Relaxed structures: Ge2SiC

In Ge2SiC, one Si atom in 6 (next to 3 C) was replaced by P, Ga or In. All runs used one cell of 24 atoms, in which the atoms and the lattice relaxed.

Ge2SiC (Pm), relaxed in r2SCAN:
{"group": "Pm", "cell": {"a": 6.26, "b": 3.536, "c": 8.654, "beta": 90.39}, "sites": [["C", "1a", 0.6987, 0, 0.1057], ["C", "1a", 0.9803, 0, 0.7299], ["C", "1b", 0.8285, 0.5, 0.408], ["Ge", "1a", 0.9693, 0, 0.9688], ["Ge", "1b", 0.132, 0.5, 0.3383], ["Ge", "1b", 0.1723, 0.5, 0.0698], ["Ge", "1b", 0.4953, 0.5, 0.7634], ["Ge", "1b", 0.5521, 0.5, 0.0365], ["Ge", "1b", 0.8416, 0.5, 0.6421], ["Si", "1a", 0.2803, 0, 0.6855], ["Si", "1a", 0.3432, 0, 0.4226], ["Si", "1a", 0.7062, 0, 0.3293]]}

Ge2SiC (Pm), relaxed in PBEsol:
{"group": "Pm", "cell": {"a": 6.277, "b": 3.507, "c": 8.623, "beta": 90.32}, "sites": [["C", "1a", 0.7013, 0, 0.1067], ["C", "1a", 0.9761, 0, 0.729], ["C", "1b", 0.8287, 0.5, 0.4077], ["Ge", "1a", 0.9665, 0, 0.967], ["Ge", "1b", 0.1311, 0.5, 0.3378], ["Ge", "1b", 0.1758, 0.5, 0.0681], ["Ge", "1b", 0.4938, 0.5, 0.7643], ["Ge", "1b", 0.556, 0.5, 0.0387], ["Ge", "1b", 0.8398, 0.5, 0.6413], ["Si", "1a", 0.2751, 0, 0.6861], ["Si", "1a", 0.3468, 0, 0.4232], ["Si", "1a", 0.7089, 0, 0.33]]}

Ge2SiC (Pm), relaxed in HSE06:
{"group": "Pm", "cell": {"a": 6.251, "b": 3.533, "c": 8.639, "beta": 90.32}, "sites": [["C", "1a", 0.8289, 0, 0.4081], ["C", "1b", 0.6996, 0.5, 0.1058], ["C", "1b", 0.9785, 0.5, 0.7297], ["Ge", "1a", 0.1322, 0, 0.3384], ["Ge", "1a", 0.1726, 0, 0.0689], ["Ge", "1a", 0.4945, 0, 0.7637], ["Ge", "1a", 0.5538, 0, 0.0372], ["Ge", "1a", 0.8414, 0, 0.6418], ["Ge", "1b", 0.9692, 0.5, 0.9682], ["Si", "1b", 0.2788, 0.5, 0.686], ["Si", "1b", 0.3434, 0.5, 0.4227], ["Si", "1b", 0.7072, 0.5, 0.3294]]}

P substituting for Si (next to 3 C) in Ge2SiC (Pm), 1 in 6, relaxed in r2SCAN:
24
Lattice="0 -7.2254 0 6.1895 -3.6127 -0.0463 -0.0639 3.6127 8.5983" pbc="T T T"
Ge 0.179 -3.613 0.24
Ge 0.21 0 0.294
Ge 3.099 -5.387 2.006
Ge 3.099 -1.838 2.006
C 0.08 -3.613 2.325
C 0.125 0 2.356
Si 4.38 -7.225 2.634
Si 4.44 -3.613 2.685
Ge 0.95 -5.392 3.086
Ge 0.95 -1.834 3.086
Si 4.001 -7.225 4.937
Si 4.057 -3.613 4.961
C 1.021 -5.305 5.098
C 1.021 -1.921 5.098
Ge 5.317 -5.438 5.656
Ge 5.317 -1.788 5.656
P 1.746 0 5.712
Si 1.776 -3.613 5.756
C 1.855 0 7.602
C 1.827 -3.613 7.688
Ge 5.092 -5.438 7.982
Ge 5.092 -1.787 7.982
Ge 2.715 -1.808 8.234
Ge 2.715 1.808 8.234

P substituting for Si (next to 3 C) in Ge2SiC (Pm), 1 in 6, relaxed in PBEsol:
24
Lattice="0 -7.1201 0 6.216 -3.56 -0.0592 -0.0822 3.56 8.5668" pbc="T T T"
Ge 0.222 -3.56 0.283
Ge 0.209 0 0.298
Ge 3.109 -5.313 1.974
Ge 3.109 -1.807 1.974
C 0.132 0 2.345
C 0.114 -3.56 2.365
Si 4.441 -7.12 2.603
Si 4.476 -3.56 2.655
Ge 0.959 -5.342 3.082
Ge 0.959 -1.778 3.082
Si 4.025 -7.12 4.895
Si 4.001 -3.56 4.918
C 1.03 -5.346 5.096
C 1.03 -1.774 5.096
Ge 5.339 -5.326 5.636
Ge 5.339 -1.794 5.636
Si 1.737 -3.56 5.726
P 1.768 0 5.679
C 1.824 0 7.537
C 1.784 -3.56 7.644
Ge 5.064 -5.342 7.963
Ge 5.064 -1.778 7.963
Ge 2.678 -1.783 8.164
Ge 2.678 1.783 8.164

P substituting for Si (next to 3 C) in Ge2SiC (Pm), 1 in 6, relaxed in HSE06:
24
Lattice="0 -7.1915 0 6.1841 -3.5958 -0.0491 -0.0679 3.5958 8.5725" pbc="T T T"
Ge 0.187 -3.596 0.254
Ge 0.21 0 0.299
Ge 3.096 -5.364 1.989
Ge 3.096 -1.828 1.989
C 0.098 -3.596 2.335
C 0.131 0 2.35
Si 4.393 -7.192 2.616
Si 4.443 -3.596 2.669
Ge 0.951 -5.38 3.082
Ge 0.951 -1.811 3.082
Si 4.008 -7.192 4.916
Si 4.029 -3.596 4.94
C 1.03 -5.339 5.095
C 1.03 -1.852 5.095
Ge 5.315 -5.397 5.641
Ge 5.315 -1.794 5.641
Si 1.754 -3.596 5.735
P 1.748 0 5.687
C 1.838 0 7.565
C 1.81 -3.596 7.661
Ge 5.072 -5.411 7.966
Ge 5.072 -1.781 7.966
Ge 2.69 -1.799 8.189
Ge 2.69 1.799 8.189

Ga substituting for Si (next to 3 C) in Ge2SiC (Pm), 1 in 6, relaxed in r2SCAN:
24
Lattice="0 -6.9787 0 6.3436 -3.4894 0.0064 0.008 3.4894 8.7195" pbc="T T T"
Ge 0.214 -6.979 0.278
Ge 0.217 -3.489 0.285
Ge 3.212 -5.254 2.085
Ge 3.212 -1.725 2.085
C 0.13 -3.489 2.315
C 0.135 0 2.354
Si 4.62 -6.979 2.784
Si 4.595 -3.489 2.763
Ge 1.013 -5.209 3.126
Ge 1.013 -1.77 3.126
Si 4.135 -6.979 5.018
Si 4.17 -3.489 5.038
C 1.059 -5.135 5.121
C 1.059 -1.844 5.121
Ge 5.547 -5.272 5.754
Si 1.833 -3.489 5.821
Ge 5.547 -1.707 5.754
Ga 1.847 0 5.845
C 1.916 -3.489 7.796
C 1.913 0 7.917
Ge 5.232 -5.231 8.075
Ge 5.232 -1.748 8.075
Ge 2.845 -1.74 8.441
Ge 2.845 1.74 8.441

Ga substituting for Si (next to 3 C) in Ge2SiC (Pm), 1 in 6, relaxed in PBEsol:
24
Lattice="0 -6.9326 0 6.3554 -3.4663 0.0112 0.0147 3.4663 8.6963" pbc="T T T"
Ge 0.228 -6.933 0.29
Ge 0.226 -3.466 0.293
Ge 3.231 -5.222 2.076
Ge 3.231 -1.71 2.076
C 0.161 -3.466 2.314
C 0.162 0 2.355
Si 4.664 -6.933 2.779
Si 4.634 -3.466 2.756
Ge 1.029 -5.177 3.123
Ge 1.029 -1.756 3.123
Si 4.12 -6.933 5.001
Si 4.166 -3.466 5.028
C 1.062 -5.104 5.11
C 1.062 -1.829 5.11
Ge 5.559 -5.243 5.741
Ge 5.559 -1.69 5.741
Si 1.829 -3.466 5.807
Ga 1.829 0 5.831
C 1.915 -3.466 7.768
C 1.913 0 7.887
Ge 5.232 -5.197 8.069
Ge 5.232 -1.735 8.069
Ge 2.837 -1.73 8.408
Ge 2.837 1.73 8.408

Ga substituting for Si (next to 3 C) in Ge2SiC (Pm), 1 in 6, relaxed in HSE06:
24
Lattice="0 -6.9564 0 6.3494 -3.4782 0.0099 0.0128 3.4782 8.7061" pbc="T T T"
Ge 0.221 -6.956 0.286
Ge 0.223 -3.478 0.293
Ge 3.221 -5.238 2.082
Ge 3.221 -1.719 2.082
C 0.145 -3.478 2.314
C 0.148 0 2.353
Si 4.641 -6.956 2.778
Si 4.613 -3.478 2.758
Ge 1.018 -5.192 3.123
Ge 1.018 -1.764 3.123
Si 4.135 -6.956 5.005
Si 4.171 -3.478 5.031
C 1.061 -5.117 5.112
C 1.061 -1.839 5.112
Ge 5.56 -5.258 5.748
Ge 5.56 -1.698 5.748
Si 1.831 -3.478 5.814
Ga 1.841 0 5.839
C 1.916 -3.478 7.785
C 1.915 0 7.908
Ge 5.231 -5.214 8.068
Ge 5.231 -1.742 8.068
Ge 2.84 -1.736 8.425
Ge 2.84 1.736 8.425

In substituting for Si (next to 3 C) in Ge2SiC (Pm), 1 in 6, relaxed in r2SCAN:
24
Lattice="0 -7.0596 0 6.3811 -3.5298 0.0025 0.0027 3.5298 8.7909" pbc="T T T"
Ge 0.214 -7.06 0.274
Ge 0.21 -3.53 0.292
Ge 3.234 -5.32 2.127
Ge 3.234 -1.74 2.127
C 0.116 -3.53 2.302
C 0.124 0 2.368
Si 4.654 -7.06 2.786
Si 4.615 -3.53 2.784
Ge 0.999 -5.247 3.131
Ge 0.999 -1.813 3.131
Si 4.232 -7.06 5.011
C 1.017 -5.107 5.117
Si 4.2 -3.53 5.075
C 1.017 -1.952 5.117
Ge 5.571 -5.34 5.795
Ge 5.571 -1.72 5.795
Si 1.826 -3.53 5.852
In 1.868 0 5.881
C 1.926 -3.53 7.861
Ge 5.269 -5.293 8.134
Ge 5.269 -1.766 8.134
C 1.941 0 8.116
Ge 2.871 -1.77 8.55
Ge 2.871 1.77 8.55

In substituting for Si (next to 3 C) in Ge2SiC (Pm), 1 in 6, relaxed in PBEsol:
24
Lattice="0 -7.0163 0 6.3878 -3.5082 0.0067 0.0084 3.5082 8.7654" pbc="T T T"
Ge 0.225 -7.016 0.286
Ge 0.219 -3.508 0.296
Ge 3.249 -5.292 2.12
Ge 3.249 -1.725 2.12
C 0.147 -3.508 2.299
C 0.149 0 2.368
Si 4.694 -7.016 2.774
Si 4.647 -3.508 2.775
Ge 1.012 -5.219 3.127
Ge 1.012 -1.798 3.127
Si 4.214 -7.016 4.989
C 1.017 -5.08 5.105
Si 4.192 -3.508 5.063
C 1.017 -1.937 5.105
Ge 5.575 -5.312 5.781
Si 1.821 -3.508 5.84
Ge 5.575 -1.704 5.781
In 1.853 0 5.865
C 1.924 -3.508 7.831
Ge 5.265 -5.262 8.125
Ge 5.265 -1.754 8.125
C 1.944 0 8.082
Ge 2.861 -1.763 8.517
Ge 2.861 1.763 8.517

In substituting for Si (next to 3 C) in Ge2SiC (Pm), 1 in 6, relaxed in HSE06:
24
Lattice="0 -7.033 0 6.3849 -3.5165 0.0068 0.0087 3.5165 8.7749" pbc="T T T"
Ge 0.219 -7.033 0.283
Ge 0.218 -3.516 0.297
Ge 3.241 -5.302 2.124
Ge 3.241 -1.731 2.124
C 0.132 -3.516 2.301
C 0.137 0 2.367
Si 4.674 -7.033 2.778
Si 4.632 -3.516 2.779
Ge 1.003 -5.229 3.128
Ge 1.003 -1.804 3.128
Si 4.227 -7.033 4.997
C 1.02 -5.091 5.108
Si 4.199 -3.516 5.067
C 1.02 -1.942 5.108
Ge 5.582 -5.323 5.787
Si 1.825 -3.516 5.844
Ge 5.582 -1.71 5.787
In 1.863 0 5.873
C 1.927 -3.516 7.849
Ge 5.268 -5.273 8.125
Ge 5.268 -1.76 8.125
C 1.946 0 8.098
Ge 2.867 -1.766 8.531
Ge 2.867 1.766 8.531
